Crystal record: TlICl6 (R-3m)

TlICl6 was built from CsIF6 (R-3m) by replacing Cs by Tl, then replacing F by Cl.

How was it computed?
Quantum ESPRESSO relaxed the cell in PBEsol, with PseudoDojo 0.4.1 norm-conserving PBEsol pseudopotentials, cutoffs of 80 Ry for the orbitals and 320 Ry for the density, and Gaussian smearing of 0.02 eV. That geometry also served for the hybrid HSE06 (VASP). A copy was also relaxed with the machine-learned potential SevenNet-l3i5.

Computing times, on virtual CPUs of a shared Intel Xeon server
Method | k-points | One run
PBEsol (Quantum ESPRESSO) | 5×5×5 | 4.7 min on 2 CPUs
r2SCAN (GPAW) | 5×5×5 | not given
mBEEF (VASP) | 5×5×5 | not given
r2SCANh (VASP) | 3×3×3 | not given
HSE06 (VASP) | 3×3×3 | not given
SevenNet-l3i5 | n/a | under 1 s on 1 CPU
One run is the wall time to compute the 8-atom cell from scratch, at fixed geometry with those k-points, plus any analysis of its bands, orbitals and charges, which differs between methods.

A machine-learned potential finds that this structure, once disturbed, distorts and gains at least 43 meV per atom. Spin-orbit coupling is left out of the properties listed below, though the crystal holds I and Tl. The formation energy's elemental references include the I2 molecule.

Where are the atoms?
data_TlICl6
_symmetry_space_group_name_H-M 'R-3m'
_symmetry_Int_Tables_number 166
_cell_length_a 6.85
_cell_length_b 6.85
_cell_length_c 18.838
_cell_angle_alpha 90
_cell_angle_beta 90
_cell_angle_gamma 120
loop_
_atom_site_label
_atom_site_fract_x
_atom_site_fract_y
_atom_site_fract_z
Cl1 0.5028 0.0055 0.0891
I1 0 0 0.5
Tl1 0 0 0

What does the calculation predict?
Property | Method and value
Band gap (eV) | PBEsol gives 1.99, HSE06 gives 2.68
Formation energy (eV/atom) | PBEsol gives −0.418, SevenNet-l3i5 gives −0.390
Volume per atom (Å³) | PBEsol gives 31.90, SevenNet-l3i5 gives 33.72
Harmonic-mean electron mass (m_e) | PBEsol gives 0.547

In PBEsol the gap is indirect; the valence edge is mainly Cl p; the conduction edge is mainly Cl p and I p. mBEEF in the program VASP disagrees on the harmonic-mean electron mass, giving 0.741 m_e.

What is known of its stability?
At 0 K, r2SCAN in the program GPAW finds it unstable, with imaginary vibration at the zone centre (down to 61i cm⁻¹).